Orthorhombic Zn2Cd2STe3 from first principles

This crystal was derived from Hg4STe3 (P-43m; itself made from HgTe by substitution) by replacing Hg by Cd, then replacing 50% of the Cd by Zn in an ordered pattern.

Method
The geometry is from HSE06 (VASP, 450 eV cutoff) under symmetry constraints. Values from r2SCAN (VASP) and the machine-learned potential PET-OMat-S follow a separate relaxation.

Computing times, on virtual CPUs of a shared Intel Xeon server
Method | k-points | One run
HSE06 (VASP) | 3×3×3 | not given
r2SCAN (VASP) | 4×4×4 | not given
GLLB-SC (GPAW) | 4×4×4 | 44 s on 2 CPUs
SCAN (VASP) | 4×4×4 | not given
mTASK (VASP) | 4×4×4 | not given
PBE0 (VASP) | 3×3×3 | not given
PET-OMat-S | n/a | under 1 s on 1 CPU
One run is the wall time to compute the 8-atom cell from scratch, at fixed geometry with those k-points, plus any analysis of its bands, orbitals and charges, which differs between methods. Semilocal runs correct the energies, forces and stresses of HSE06 (VASP) for a coarse k-mesh, and a single run's time leaves them out.

Spin-orbit coupling is left out of the properties listed below, though the crystal holds Te. The formation energy's elemental references include the S8 molecule. The HSE06 k-mesh is coarse, which can put its gap about 0.05 eV off.

Structure
Orthorhombic, Cmm2 (No. 35), with a = 8.664 Å, b = 8.744 Å, c = 6.225 Å
S 2b (0, 1/2, 0.520)
Te 4c (1/4, 1/4, 0.978), 2a (0, 0, 0.520)
Zn 4d (0.269, 0, 0.736)
Cd 4e (0, 0.263, 0.266)

Stability
At 0 K, PET-OMat-S finds no imaginary vibration in a supercell of 64 atoms. Its HSE06 energy of mixing from Cd4STe3 and Zn4STe3 in the P-43m structure is +11 meV/atom.

Properties
Property | HSE06 | r2SCAN | PET-OMat-S
Band gap (eV) | 1.53 | 1.11 | n/a
Formation energy (eV/atom) | −0.613 | −0.597 | −0.493
Volume per atom (Å³) | 29.48 | 29.23 | 30.20
Bulk modulus (GPa) | n/a | n/a | 42
Harmonic-mean electron mass (m_e) | n/a | 0.114 | n/a

In HSE06 the gap is direct; the valence edge is mainly Te p; the conduction edge is mainly Te s, Zn s and Cd s. LDA in the program VASP disagrees on the band gap, giving 0.44 eV. PBE0 typically makes a semiconductor's gap 0.5 eV too wide. The hybrid PBE0 in the program VASP disagrees on the band gap, giving 2.12 eV.